Crystal record: BaIr2Sn2 (I4/mmm)

The starting structure is a calculated one from the Alexandria database (agm002243192).

r2SCAN: meta-GGA DFT (VASP), gave the structure
HSE06: hybrid DFT (VASP), at the r2SCAN geometry
PBEsol: plane-wave DFT (VASP), relaxed for itself
PET-MAD-S 1.6: machine-learned potential, relaxed for itself

Computing times, on virtual CPUs of a shared AMD EPYC server
Method | k-points | One run
r2SCAN (VASP) | 9×9×9 | not given
r2SCAN (GPAW) | 9×9×9 | 4.1 min on 8 CPUs
PBEsol (VASP) | 9×9×9 | not given
TM (VASP) | 9×9×9 | not given
HSE06 (VASP) | 8×8×8 | not given
PET-MAD-S 1.6 | n/a | under 1 s on 1 CPU
One run is the wall time to compute the 5-atom cell from scratch, at fixed geometry with those k-points, plus any analysis of its bands, orbitals and charges, which differs between methods. HSE06 (VASP) takes its exact exchange from every second k-point along each axis.

HSE06 tends to make a metal's bands too wide and its moments too large, so a GGA is often nearer to measurement. The density of states is a broadened average over interpolated bands, and can be 20% or more from the value at the Fermi level itself.

The crystal is tetragonal (I4/mmm). Its primitive cell in fractional coordinates:
a, b, c = 4.479, 4.479, 6.788 Å; α, β, γ = 109.26°, 70.74°, 90°
Sn 0.3638 0.6362 0.2723
Sn 0.6362 0.3638 0.7277
Ba 0 0 0
Ir 0.75 0.75 0.5
Ir 0.25 0.25 0.5

Formation energy (eV/atom): r2SCAN gives −0.484, PBEsol gives −0.406, PET-MAD-S 1.6 gives −0.473
Volume per atom (Å³): r2SCAN gives 24.09, PBEsol gives 23.26, PET-MAD-S 1.6 gives 24.00
Bulk modulus (GPa): PET-MAD-S 1.6 gives 74
Density of states at E_F (states/eV per atom): r2SCAN gives 0.29, HSE06 gives 0.22, PBEsol gives 0.36
Highest phonon at Γ (cm⁻¹): PBEsol gives 208, PET-MAD-S 1.6 gives 200

It has no band gap in r2SCAN. It has none in HSE06 either.

At 0 K, PBEsol finds no imaginary vibration at the zone centre.